Relaxed structures: Ca2YAgSe4

In Ca2YAgSe4, a fraction x of the Ca atoms was replaced by Sr. Every composition used one cell of 8 atoms with 2 of these sites, and the atoms and the lattice relaxed.

Ca2YAgSe4 (P2/m), relaxed in r2SCAN+D3(BJ)-ATM (our DFT code):
{"group": "P2/m", "cell": {"a": 7.118, "b": 4.143, "c": 7.122, "beta": 109.54}, "sites": [["Ag", "1a", 0, 0, 0], ["Ca", "1e", 0.5, 0.5, 0], ["Ca", "1g", 0.5, 0, 0.5], ["Se", "2m", 0.2449, 0, 0.7425], ["Se", "2n", 0.2433, 0.5, 0.2525], ["Y", "1f", 0, 0.5, 0.5]]}

Ca2YAgSe4 (P2/m), relaxed in MS0 (VASP):
{"group": "P2/m", "cell": {"a": 7.177, "b": 4.178, "c": 7.19, "beta": 109.51}, "sites": [["Ag", "1a", 0, 0, 0], ["Ca", "1e", 0.5, 0.5, 0], ["Ca", "1g", 0.5, 0, 0.5], ["Se", "2m", 0.2436, 0, 0.7414], ["Se", "2n", 0.2416, 0.5, 0.2525], ["Y", "1f", 0, 0.5, 0.5]]}

Ca2YAgSe4 (P2/m), relaxed in rev-vdW-DF2 (CP2K):
{"group": "P2/m", "cell": {"a": 7.149, "b": 4.166, "c": 7.173, "beta": 109.64}, "sites": [["Ag", "1a", 0, 0, 0], ["Ca", "1e", 0.5, 0.5, 0], ["Ca", "1g", 0.5, 0, 0.5], ["Se", "2m", 0.2454, 0, 0.7417], ["Se", "2n", 0.2427, 0.5, 0.2524], ["Y", "1f", 0, 0.5, 0.5]]}

SrCaYAgSe4 (P2/m), relaxed in r2SCAN+D3(BJ)-ATM (our DFT code):
{"group": "P2/m", "cell": {"a": 7.173, "b": 4.19, "c": 7.322, "beta": 109.4}, "sites": [["Ag", "1a", 0, 0, 0], ["Ca", "1g", 0.5, 0, 0.5], ["Se", "2m", 0.2375, 0, 0.7319], ["Se", "2n", 0.2394, 0.5, 0.258], ["Sr", "1e", 0.5, 0.5, 0], ["Y", "1f", 0, 0.5, 0.5]]}

SrCaYAgSe4 (P2/m), relaxed in MS0 (VASP):
{"group": "P2/m", "cell": {"a": 7.236, "b": 4.225, "c": 7.385, "beta": 109.46}, "sites": [["Ag", "1a", 0, 0, 0], ["Ca", "1g", 0.5, 0, 0.5], ["Se", "2m", 0.237, 0, 0.7308], ["Se", "2n", 0.2378, 0.5, 0.2578], ["Sr", "1e", 0.5, 0.5, 0], ["Y", "1f", 0, 0.5, 0.5]]}

SrCaYAgSe4 (P2/m), relaxed in rev-vdW-DF2 (CP2K):
{"group": "P2/m", "cell": {"a": 7.192, "b": 4.214, "c": 7.392, "beta": 109.55}, "sites": [["Ag", "1a", 0, 0, 0], ["Ca", "1g", 0.5, 0, 0.5], ["Se", "2m", 0.2381, 0, 0.7305], ["Se", "2n", 0.2383, 0.5, 0.2581], ["Sr", "1e", 0.5, 0.5, 0], ["Y", "1f", 0, 0.5, 0.5]]}

Sr2YAgSe4 (P2/m), relaxed in LDA (VASP):
{"group": "P2/m", "cell": {"a": 7.166, "b": 4.179, "c": 7.254, "beta": 110.38}, "sites": [["Ag", "1a", 0, 0, 0], ["Se", "2m", 0.2324, 0, 0.7363], ["Se", "2n", 0.2222, 0.5, 0.2434], ["Sr", "1e", 0.5, 0.5, 0], ["Sr", "1g", 0.5, 0, 0.5], ["Y", "1f", 0, 0.5, 0.5]]}

Sr2YAgSe4 (P2/m), relaxed in MS0 (VASP):
{"group": "P2/m", "cell": {"a": 7.354, "b": 4.29, "c": 7.438, "beta": 109.95}, "sites": [["Ag", "1a", 0, 0, 0], ["Se", "2m", 0.232, 0, 0.7347], ["Se", "2n", 0.2264, 0.5, 0.2496], ["Sr", "1e", 0.5, 0.5, 0], ["Sr", "1g", 0.5, 0, 0.5], ["Y", "1f", 0, 0.5, 0.5]]}
